Relaxed structures: TiAg3

In TiAg3, a fraction x of the Ag atoms was replaced by Al. Every composition used one cell of 8 atoms with 6 of these sites, and the atoms and the lattice relaxed.

TiAg3 (P63/mmc), spin-polarized, relaxed in AM05 (VASP):
{"group": "P6_3/mmc", "cell": {"a": 5.772, "c": 4.612}, "sites": [["Ag", "6h", 0.1677, 0.3355, 0.25], ["Ti", "2d", "1/3", "2/3", 0.75]]}

TiAlAg2 (Cmcm), relaxed in PBEsol (our DFT code):
{"group": "Cmcm", "cell": {"a": 5.709, "b": 10.082, "c": 4.506}, "sites": [["Ag", "8g", 0.2477, 0.087, 0.75], ["Al", "4c", 0, 0.3433, 0.75], ["Ti", "4c", 0, 0.1682, 0.25]]}

TiAlAg2 (Cmcm), relaxed in HSE06 (our DFT code):
{"group": "Cmcm", "cell": {"a": 5.691, "b": 10.318, "c": 4.555}, "sites": [["Ag", "8g", 0.2478, 0.0859, 0.75], ["Al", "4c", 0, 0.3403, 0.75], ["Ti", "4c", 0, 0.172, 0.25]]}

Ti2Al3Ag3 (Pm), relaxed in PBEsol (our DFT code) (doubtful: the cells may differ in a second way, such as a distortion that only some of them made, so their differences needn't come from the stated change):
{"group": "Pm", "cell": {"a": 5.609, "b": 4.331, "c": 5.665, "beta": 110.35}, "sites": [["Ag", "1a", 0.1867, 0, 0.3835], ["Ag", "1a", 0.6728, 0, 0.3149], ["Ag", "1b", 0.3319, 0.5, 0.6994], ["Al", "1a", 0.6152, 0, 0.8123], ["Al", "1b", 0.3768, 0.5, 0.1896], ["Al", "1b", 0.8282, 0.5, 0.6128], ["Ti", "1a", 0.1159, 0, 0.8795], ["Ti", "1b", 0.8726, 0.5, 0.108]]}

Ti2Al3Ag3 (Pm), relaxed in AM05 (VASP) (doubtful: the cells may differ in a second way, such as a distortion that only some of them made, so their differences needn't come from the stated change):
{"group": "Pm", "cell": {"a": 5.6, "b": 4.344, "c": 5.654, "beta": 110.62}, "sites": [["Ag", "1a", 0.1856, 0, 0.3827], ["Ag", "1a", 0.6718, 0, 0.3165], ["Ag", "1b", 0.3323, 0.5, 0.6961], ["Al", "1a", 0.616, 0, 0.8138], ["Al", "1b", 0.3766, 0.5, 0.1879], ["Al", "1b", 0.8279, 0.5, 0.6142], ["Ti", "1a", 0.1175, 0, 0.8783], ["Ti", "1b", 0.8723, 0.5, 0.1106]]}

Ti2Al3Ag3 (Pm), relaxed in HSE06 (our DFT code) (doubtful: the cells may differ in a second way, such as a distortion that only some of them made, so their differences needn't come from the stated change):
{"group": "Pm", "cell": {"a": 5.641, "b": 4.324, "c": 5.735, "beta": 108.61}, "sites": [["Ag", "1a", 0.186, 0, 0.3928], ["Ag", "1a", 0.6711, 0, 0.3074], ["Ag", "1b", 0.3347, 0.5, 0.7101], ["Al", "1a", 0.6145, 0, 0.8093], ["Al", "1b", 0.3752, 0.5, 0.1924], ["Al", "1b", 0.8325, 0.5, 0.6056], ["Ti", "1a", 0.1123, 0, 0.8883], ["Ti", "1b", 0.8737, 0.5, 0.0941]]}

Ti2Al5Ag (Amm2), spin-polarized, relaxed in PBEsol (our DFT code):
{"group": "Amm2", "cell": {"a": 4.646, "b": 5.66, "c": 9.514}, "sites": [["Ag", "2b", 0.5, 0, 0.836], ["Al", "2a", 0, 0, 0.1684], ["Al", "4d", 0, 0.2468, 0.9152], ["Al", "4e", 0.5, 0.2456, 0.0851], ["Ti", "2a", 0, 0, 0.6594], ["Ti", "2b", 0.5, 0, 0.3354]]}

Ti2Al5Ag (Amm2), spin-polarized, relaxed in HSE06 (our DFT code):
{"group": "Amm2", "cell": {"a": 4.694, "b": 5.691, "c": 9.55}, "sites": [["Ag", "2b", 0.5, 0, 0.8369], ["Al", "2a", 0, 0, 0.167], ["Al", "4d", 0, 0.2449, 0.9158], ["Al", "4e", 0.5, 0.247, 0.0854], ["Ti", "2a", 0, 0, 0.6586], ["Ti", "2b", 0.5, 0, 0.335]]}

TiAl3 (P63/mmc), relaxed in AM05 (VASP):
{"group": "P6_3/mmc", "cell": {"a": 5.542, "c": 4.653}, "sites": [["Al", "6h", 0.1656, 0.3312, 0.75], ["Ti", "2c", "1/3", "2/3", 0.25]]}
